Relaxed structures: W

The amount of Nb in W was varied, by putting it in place of one W atom in cells of 32, 16 and 8 atoms. In each cell the atoms and the lattice relaxed.

Nb substituting for W in W (Im-3m), 3.12% Nb, relaxed in PBEsol (VASP):
{"group": "Fm-3m", "cell": {"a": 12.637}, "sites": [["Nb", "4a", 0, 0, 0], ["W", "4b", 0, 0, 0.5], ["W", "8c", 0.25, 0.25, 0.25], ["W", "24d", 0, 0.25, 0.25], ["W", "24e", 0, 0, 0.2504], ["W", "32f", 0.1248, 0.1248, 0.3752], ["W", "32f", 0.1256, 0.1256, 0.1256]]}

Nb substituting for W in W (Im-3m), 6.25% Nb, relaxed in PBEsol (VASP):
{"group": "Pm-3m", "cell": {"a": 6.325}, "sites": [["Nb", "1a", 0, 0, 0], ["W", "1b", 0.5, 0.5, 0.5], ["W", "3c", 0, 0.5, 0.5], ["W", "3d", 0, 0, 0.5], ["W", "8g", 0.2507, 0.2507, 0.2507]]}

Nb substituting for W in W (Im-3m), 12.5% Nb, relaxed in PBEsol (VASP):
{"group": "Im-3m", "cell": {"a": 6.334}, "sites": [["Nb", "2a", 0, 0, 0], ["W", "6b", 0, 0, 0.5], ["W", "8c", 0.25, 0.25, 0.25]]}
